Relaxed structures: ReMn5Pt2

A uniaxial stress strained ReMn5Pt2 along [001]. Positive strain is tensile. Indices refer to the conventional cell of the ordered crystal (Amm2). On the hexagonal axes of the simpler crystal in which Mn and Re aren't told apart, [001] is of the type <10-10>. The atoms and the rest of the lattice relaxed, so that the only stress is the imposed one.

ReMn5Pt2 (Amm2), -0.8% uniaxial strain along [001], relaxed in PBEsol (VASP):
{"group": "Amm2", "cell": {"a": 4.08, "b": 5.285, "c": 8.926}, "sites": [["Mn", "2b", 0.5, 0, 0.848], ["Mn", "4d", 0, 0.2266, 0.9203], ["Mn", "4e", 0.5, 0.2313, 0.0744], ["Pt", "2a", 0, 0, 0.6646], ["Pt", "2b", 0.5, 0, 0.3412], ["Re", "2a", 0, 0, 0.1568]]}

ReMn5Pt2 (Amm2), -1.6% uniaxial strain along [001], relaxed in PBEsol (VASP):
{"group": "Amm2", "cell": {"a": 4.087, "b": 5.3, "c": 8.854}, "sites": [["Mn", "2b", 0.5, 0, 0.8471], ["Mn", "4d", 0, 0.2259, 0.9198], ["Mn", "4e", 0.5, 0.2303, 0.075], ["Pt", "2a", 0, 0, 0.6635], ["Pt", "2b", 0.5, 0, 0.3421], ["Re", "2a", 0, 0, 0.1575]]}

ReMn5Pt2 (Amm2), -2.4% uniaxial strain along [001], relaxed in PBEsol (VASP):
{"group": "Amm2", "cell": {"a": 4.093, "b": 5.316, "c": 8.782}, "sites": [["Mn", "2b", 0.5, 0, 0.8462], ["Mn", "4d", 0, 0.2251, 0.9193], ["Mn", "4e", 0.5, 0.2293, 0.0757], ["Pt", "2a", 0, 0, 0.6623], ["Pt", "2b", 0.5, 0, 0.3432], ["Re", "2a", 0, 0, 0.1582]]}

ReMn5Pt2 (Amm2), -2.4% uniaxial strain along [001], other dimensions held, relaxed in PBEsol (VASP):
{"group": "Amm2", "cell": {"a": 4.074, "b": 5.272, "c": 8.782}, "sites": [["Mn", "2b", 0.5, 0, 0.8464], ["Mn", "4d", 0, 0.2264, 0.9194], ["Mn", "4e", 0.5, 0.2309, 0.0756], ["Pt", "2a", 0, 0, 0.6631], ["Pt", "2b", 0.5, 0, 0.3425], ["Re", "2a", 0, 0, 0.158]]}
